Relaxed structures: Zn2V2O7

In Zn2V2O7, every V atom was replaced by P or As. Each began in the structure of Zn2V2O7, and the atoms and the lattice relaxed within its symmetry.

Zn2As2O7 (C2/m), held on the lattice of Zn2V2O7, relaxed in PBE (VASP):
{"group": "C2/m", "cell": {"a": 7.057, "b": 8.468, "c": 5.082, "beta": 108.99}, "sites": [["As", "4i", 0.2195, 0, 0.9063], ["O", "2a", 0, 0, 0], ["O", "4i", 0.0934, 0.5, 0.7742], ["O", "8j", 0.2224, 0.1663, 0.7179], ["Zn", "4h", 0, 0.3101, 0.5]]}
